Relaxed structures: Sr2Au4CuSi3

In Sr2Au4CuSi3, one Au atom in 12 (site 2 of 3) was replaced by Ni or Ag. All runs used one cell of 30 atoms, in which the atoms and the lattice relaxed.

Sr2Au4CuSi3 (P-4m2), relaxed in r2SCAN (VASP):
{"group": "P-4m2", "cell": {"a": 4.433, "c": 10.107}, "sites": [["Au", "1c", 0.5, 0.5, 0.5], ["Au", "1d", 0, 0, 0.5], ["Au", "2g", 0, 0.5, 0.1243], ["Cu", "1a", 0, 0, 0], ["Si", "1b", 0.5, 0.5, 0], ["Si", "2g", 0, 0.5, 0.3692], ["Sr", "2g", 0, 0.5, 0.7537]]}

Ni substituting for Au (site 2 of 3) in Sr2Au4CuSi3 (P-4m2), 1 in 12, relaxed in r2SCAN (VASP):
{"group": "C222", "cell": {"a": 6.214, "b": 18.735, "c": 10.081}, "sites": [["Au", "2c", 0, 0.5, 0.5], ["Au", "4h", 0, 0.1623, 0.5], ["Au", "4h", 0, 0.3358, 0.5], ["Au", "4k", 0.25, 0.25, 0.127], ["Au", "8l", 0.2479, 0.0831, 0.872], ["Cu", "2a", 0, 0, 0], ["Cu", "4g", 0, 0.3339, 0], ["Ni", "2d", 0, 0, 0.5], ["Si", "2b", 0, 0.5, 0], ["Si", "4g", 0, 0.1669, 0], ["Si", "4k", 0.25, 0.25, 0.373], ["Si", "8l", 0.2313, 0.0759, 0.6254], ["Sr", "4k", 0.25, 0.25, 0.7512], ["Sr", "8l", 0.2459, 0.4161, 0.2459]]}

Ni substituting for Au (site 2 of 3) in Sr2Au4CuSi3 (P-4m2), 1 in 12, relaxed in PBEsol (VASP) (doubtful: it relaxed to a cell whose proportions differ from the given one's by over 8%):
{"group": "C222", "cell": {"a": 6.161, "b": 18.592, "c": 10.016}, "sites": [["Au", "2c", 0, 0.5, 0.5], ["Au", "4h", 0, 0.1627, 0.5], ["Au", "4h", 0, 0.337, 0.5], ["Au", "4k", 0.25, 0.25, 0.1286], ["Au", "8l", 0.2485, 0.0833, 0.8719], ["Cu", "2a", 0, 0, 0], ["Cu", "4g", 0, 0.3333, 0], ["Ni", "2d", 0, 0, 0.5], ["Si", "2b", 0, 0.5, 0], ["Si", "4g", 0, 0.1672, 0], ["Si", "4k", 0.25, 0.25, 0.3737], ["Si", "8l", 0.2313, 0.0759, 0.6261], ["Sr", "4k", 0.25, 0.25, 0.7518], ["Sr", "8l", 0.2466, 0.4162, 0.245]]}

Ag substituting for Au (site 2 of 3) in Sr2Au4CuSi3 (P-4m2), 1 in 12, relaxed in r2SCAN (VASP):
{"group": "C222", "cell": {"a": 6.271, "b": 18.802, "c": 10.124}, "sites": [["Ag", "2d", 0, 0, 0.5], ["Au", "2c", 0, 0.5, 0.5], ["Au", "4h", 0, 0.1615, 0.5], ["Au", "4h", 0, 0.3316, 0.5], ["Au", "4k", 0.25, 0.25, 0.128], ["Au", "8l", 0.2484, 0.4159, 0.8779], ["Cu", "2a", 0, 0, 0], ["Cu", "4g", 0, 0.3313, 0], ["Si", "2b", 0, 0.5, 0], ["Si", "4g", 0, 0.1679, 0], ["Si", "4k", 0.25, 0.25, 0.3722], ["Si", "8l", 0.2413, 0.4153, 0.6336], ["Sr", "4k", 0.25, 0.25, 0.7522], ["Sr", "8l", 0.2485, 0.0833, 0.2454]]}

Ag substituting for Au (site 2 of 3) in Sr2Au4CuSi3 (P-4m2), 1 in 12, relaxed in PBEsol (VASP) (doubtful: it relaxed to a cell whose proportions differ from the given one's by over 8%):
{"group": "C222", "cell": {"a": 6.218, "b": 18.651, "c": 10.056}, "sites": [["Ag", "2d", 0, 0, 0.5], ["Au", "2c", 0, 0.5, 0.5], ["Au", "4h", 0, 0.1623, 0.5], ["Au", "4h", 0, 0.3323, 0.5], ["Au", "4k", 0.25, 0.25, 0.1288], ["Au", "8l", 0.2487, 0.4159, 0.8774], ["Cu", "2a", 0, 0, 0], ["Cu", "4g", 0, 0.3311, 0], ["Si", "2b", 0, 0.5, 0], ["Si", "4g", 0, 0.1681, 0], ["Si", "4k", 0.25, 0.25, 0.3724], ["Si", "8l", 0.2429, 0.4157, 0.6334], ["Sr", "4k", 0.25, 0.25, 0.7529], ["Sr", "8l", 0.2487, 0.0832, 0.2445]]}
